Relaxed structures: ScHf2Rh4Zn

In ScHf2Rh4Zn, one Zn atom in 4 was replaced by Al, Cd or Hg. All runs used one cell of 32 atoms, in which the atoms and the lattice relaxed.

ScHf2Rh4Zn (R-3m), relaxed in optPBE-vdW (VASP):
{"group": "R-3m", "cell": {"a": 4.524, "c": 22.224}, "sites": [["Hf", "6c", 0, 0, 0.2452], ["Rh", "6c", 0, 0, 0.1233], ["Rh", "6c", 0, 0, 0.3741], ["Sc", "3a", 0, 0, 0], ["Zn", "3b", 0, 0, 0.5]]}

ScHf2Rh4Zn (R-3m), relaxed in r2SCAN+D3(BJ)-ATM (our DFT code):
{"group": "R-3m", "cell": {"a": 4.474, "c": 21.994}, "sites": [["Hf", "6c", 0, 0, 0.245], ["Rh", "6c", 0, 0, 0.1236], ["Rh", "6c", 0, 0, 0.3745], ["Sc", "3a", 0, 0, 0], ["Zn", "3b", 0, 0, 0.5]]}

ScHf2Rh4Zn (R-3m), relaxed in HSE06 (our DFT code):
{"group": "R-3m", "cell": {"a": 4.487, "c": 22.04}, "sites": [["Hf", "6c", 0, 0, 0.2451], ["Rh", "6c", 0, 0, 0.1234], ["Rh", "6c", 0, 0, 0.3742], ["Sc", "3a", 0, 0, 0], ["Zn", "3b", 0, 0, 0.5]]}

Al substituting for Zn in ScHf2Rh4Zn (R-3m), 1 in 4, relaxed in r2SCAN (our DFT code):
{"group": "R-3m", "cell": {"a": 8.978, "c": 22.072}, "sites": [["Al", "3a", 0, 0, 0], ["Hf", "6c", 0, 0, 0.2552], ["Hf", "18h", 0.0022, 0.5011, 0.2544], ["Rh", "6c", 0, 0, 0.1241], ["Rh", "6c", 0, 0, 0.3762], ["Rh", "18h", 0.0014, 0.5007, 0.8746], ["Rh", "18h", 0.0039, 0.5019, 0.624], ["Sc", "3b", 0, 0, 0.5], ["Sc", "9d", 0, 0.5, 0.5], ["Zn", "9e", 0, 0.5, 0]]}

Al substituting for Zn in ScHf2Rh4Zn (R-3m), 1 in 4, relaxed in PBEsol (our DFT code):
{"group": "R-3m", "cell": {"a": 8.929, "c": 21.94}, "sites": [["Al", "3a", 0, 0, 0], ["Hf", "6c", 0, 0, 0.2551], ["Hf", "18h", 0.0023, 0.5012, 0.2542], ["Rh", "6c", 0, 0, 0.1242], ["Rh", "6c", 0, 0, 0.3763], ["Rh", "18h", 0.0014, 0.5007, 0.8745], ["Rh", "18h", 0.0037, 0.5019, 0.624], ["Sc", "3b", 0, 0, 0.5], ["Sc", "9d", 0, 0.5, 0.5], ["Zn", "9e", 0, 0.5, 0]]}

Al substituting for Zn in ScHf2Rh4Zn (R-3m), 1 in 4, relaxed in optPBE-vdW (VASP):
{"group": "R-3m", "cell": {"a": 9.052, "c": 22.244}, "sites": [["Al", "3a", 0, 0, 0], ["Hf", "6c", 0, 0, 0.2551], ["Hf", "18h", 0.0022, 0.5011, 0.2543], ["Rh", "6c", 0, 0, 0.1242], ["Rh", "6c", 0, 0, 0.3765], ["Rh", "18h", 0.0016, 0.5008, 0.8743], ["Rh", "18h", 0.0045, 0.5023, 0.6238], ["Sc", "3b", 0, 0, 0.5], ["Sc", "9d", 0, 0.5, 0.5], ["Zn", "9e", 0, 0.5, 0]]}

Al substituting for Zn in ScHf2Rh4Zn (R-3m), 1 in 4, relaxed in r2SCAN+D3(BJ)-ATM (our DFT code):
{"group": "R-3m", "cell": {"a": 8.956, "c": 22.014}, "sites": [["Al", "3a", 0, 0, 0], ["Hf", "6c", 0, 0, 0.2552], ["Hf", "18h", 0.0022, 0.5011, 0.2544], ["Rh", "6c", 0, 0, 0.1241], ["Rh", "6c", 0, 0, 0.3762], ["Rh", "18h", 0.0014, 0.5007, 0.8746], ["Rh", "18h", 0.0038, 0.5019, 0.624], ["Sc", "3b", 0, 0, 0.5], ["Sc", "9d", 0, 0.5, 0.5], ["Zn", "9e", 0, 0.5, 0]]}

Al substituting for Zn in ScHf2Rh4Zn (R-3m), 1 in 4, relaxed in HSE06 (our DFT code):
{"group": "R-3m", "cell": {"a": 8.978, "c": 22.053}, "sites": [["Al", "3b", 0, 0, 0.5], ["Hf", "6c", 0, 0, 0.2449], ["Hf", "18h", 0.002, 0.501, 0.7544], ["Rh", "6c", 0, 0, 0.1236], ["Rh", "6c", 0, 0, 0.3758], ["Rh", "18h", 0.0014, 0.5007, 0.3744], ["Rh", "18h", 0.0044, 0.5022, 0.1239], ["Sc", "3a", 0, 0, 0], ["Sc", "9e", 0, 0.5, 0], ["Zn", "9d", 0, 0.5, 0.5]]}

Cd substituting for Zn in ScHf2Rh4Zn (R-3m), 1 in 4, relaxed in r2SCAN (our DFT code):
{"group": "R-3m", "cell": {"a": 9.006, "c": 22.099}, "sites": [["Cd", "3a", 0, 0, 0], ["Hf", "6c", 0, 0, 0.2546], ["Hf", "18h", 0.0019, 0.5009, 0.2547], ["Rh", "6c", 0, 0, 0.1278], ["Rh", "6c", 0, 0, 0.3765], ["Rh", "18h", 0.001, 0.5005, 0.1257], ["Rh", "18h", 0.0057, 0.5028, 0.3772], ["Sc", "3b", 0, 0, 0.5], ["Sc", "9d", 0, 0.5, 0.5], ["Zn", "9e", 0, 0.5, 0]]}

Cd substituting for Zn in ScHf2Rh4Zn (R-3m), 1 in 4, relaxed in PBEsol (our DFT code):
{"group": "R-3m", "cell": {"a": 8.955, "c": 21.96}, "sites": [["Cd", "3b", 0, 0, 0.5], ["Hf", "6c", 0, 0, 0.2455], ["Hf", "18h", 0.0016, 0.5008, 0.7546], ["Rh", "6c", 0, 0, 0.1234], ["Rh", "6c", 0, 0, 0.3722], ["Rh", "18h", 0.001, 0.5005, 0.6257], ["Rh", "18h", 0.0056, 0.5028, 0.8773], ["Sc", "3a", 0, 0, 0], ["Sc", "9e", 0, 0.5, 0], ["Zn", "9d", 0, 0.5, 0.5]]}

Cd substituting for Zn in ScHf2Rh4Zn (R-3m), 1 in 4, relaxed in optPBE-vdW (VASP):
{"group": "R-3m", "cell": {"a": 9.082, "c": 22.275}, "sites": [["Cd", "3b", 0, 0, 0.5], ["Hf", "6c", 0, 0, 0.2455], ["Hf", "18h", 0.0018, 0.5009, 0.7545], ["Rh", "6c", 0, 0, 0.1232], ["Rh", "6c", 0, 0, 0.3718], ["Rh", "18h", 0.0011, 0.5006, 0.626], ["Rh", "18h", 0.0059, 0.5029, 0.8775], ["Sc", "3a", 0, 0, 0], ["Sc", "9e", 0, 0.5, 0], ["Zn", "9d", 0, 0.5, 0.5]]}

Cd substituting for Zn in ScHf2Rh4Zn (R-3m), 1 in 4, relaxed in r2SCAN+D3(BJ)-ATM (our DFT code):
{"group": "R-3m", "cell": {"a": 8.983, "c": 22.042}, "sites": [["Cd", "3a", 0, 0, 0], ["Hf", "6c", 0, 0, 0.2546], ["Hf", "18h", 0.0018, 0.5009, 0.2546], ["Rh", "6c", 0, 0, 0.1277], ["Rh", "6c", 0, 0, 0.3765], ["Rh", "18h", 0.001, 0.5005, 0.1257], ["Rh", "18h", 0.0057, 0.5028, 0.3772], ["Sc", "3b", 0, 0, 0.5], ["Sc", "9d", 0, 0.5, 0.5], ["Zn", "9e", 0, 0.5, 0]]}

Cd substituting for Zn in ScHf2Rh4Zn (R-3m), 1 in 4, relaxed in HSE06 (our DFT code):
{"group": "R-3m", "cell": {"a": 9.005, "c": 22.088}, "sites": [["Cd", "3a", 0, 0, 0], ["Hf", "6c", 0, 0, 0.2546], ["Hf", "18h", 0.0017, 0.5009, 0.2546], ["Rh", "6c", 0, 0, 0.1278], ["Rh", "6c", 0, 0, 0.3767], ["Rh", "18h", 0.0009, 0.5005, 0.1259], ["Rh", "18h", 0.0054, 0.5027, 0.3774], ["Sc", "3b", 0, 0, 0.5], ["Sc", "9d", 0, 0.5, 0.5], ["Zn", "9e", 0, 0.5, 0]]}

Hg substituting for Zn in ScHf2Rh4Zn (R-3m), 1 in 4, relaxed in r2SCAN (our DFT code):
{"group": "R-3m", "cell": {"a": 9.009, "c": 22.109}, "sites": [["Hf", "6c", 0, 0, 0.2545], ["Hf", "18h", 0.0011, 0.5005, 0.2549], ["Hg", "3a", 0, 0, 0], ["Rh", "6c", 0, 0, 0.1285], ["Rh", "6c", 0, 0, 0.3766], ["Rh", "18h", 0.0017, 0.5008, 0.1257], ["Rh", "18h", 0.008, 0.504, 0.3776], ["Sc", "3b", 0, 0, 0.5], ["Sc", "9d", 0, 0.5, 0.5], ["Zn", "9e", 0, 0.5, 0]]}

Hg substituting for Zn in ScHf2Rh4Zn (R-3m), 1 in 4, relaxed in PBEsol (our DFT code):
{"group": "R-3m", "cell": {"a": 8.958, "c": 21.969}, "sites": [["Hf", "6c", 0, 0, 0.2543], ["Hf", "18h", 0.0009, 0.5004, 0.2548], ["Hg", "3a", 0, 0, 0], ["Rh", "6c", 0, 0, 0.1285], ["Rh", "6c", 0, 0, 0.3766], ["Rh", "18h", 0.0016, 0.5008, 0.1258], ["Rh", "18h", 0.0078, 0.5039, 0.3777], ["Sc", "3b", 0, 0, 0.5], ["Sc", "9d", 0, 0.5, 0.5], ["Zn", "9e", 0, 0.5, 0]]}

Hg substituting for Zn in ScHf2Rh4Zn (R-3m), 1 in 4, relaxed in optPBE-vdW (VASP):
{"group": "R-3m", "cell": {"a": 9.087, "c": 22.288}, "sites": [["Hf", "6c", 0, 0, 0.2457], ["Hf", "18h", 0.0011, 0.5006, 0.7547], ["Hg", "3b", 0, 0, 0.5], ["Rh", "6c", 0, 0, 0.1231], ["Rh", "6c", 0, 0, 0.371], ["Rh", "18h", 0.0019, 0.5009, 0.6261], ["Rh", "18h", 0.0083, 0.5041, 0.878], ["Sc", "3a", 0, 0, 0], ["Sc", "9e", 0, 0.5, 0], ["Zn", "9d", 0, 0.5, 0.5]]}

Hg substituting for Zn in ScHf2Rh4Zn (R-3m), 1 in 4, relaxed in r2SCAN+D3(BJ)-ATM (our DFT code):
{"group": "R-3m", "cell": {"a": 8.986, "c": 22.051}, "sites": [["Hf", "6c", 0, 0, 0.2456], ["Hf", "18h", 0.001, 0.5005, 0.7549], ["Hg", "3b", 0, 0, 0.5], ["Rh", "6c", 0, 0, 0.1234], ["Rh", "6c", 0, 0, 0.3715], ["Rh", "18h", 0.0017, 0.5008, 0.6257], ["Rh", "18h", 0.008, 0.504, 0.8776], ["Sc", "3a", 0, 0, 0], ["Sc", "9e", 0, 0.5, 0], ["Zn", "9d", 0, 0.5, 0.5]]}

Hg substituting for Zn in ScHf2Rh4Zn (R-3m), 1 in 4, relaxed in HSE06 (our DFT code):
{"group": "R-3m", "cell": {"a": 9.007, "c": 22.096}, "sites": [["Hf", "6c", 0, 0, 0.2544], ["Hf", "18h", 0.0009, 0.5005, 0.2548], ["Hg", "3a", 0, 0, 0], ["Rh", "6c", 0, 0, 0.1285], ["Rh", "6c", 0, 0, 0.3768], ["Rh", "18h", 0.0015, 0.5007, 0.126], ["Rh", "18h", 0.0075, 0.5037, 0.3778], ["Sc", "3b", 0, 0, 0.5], ["Sc", "9d", 0, 0.5, 0.5], ["Zn", "9e", 0, 0.5, 0]]}
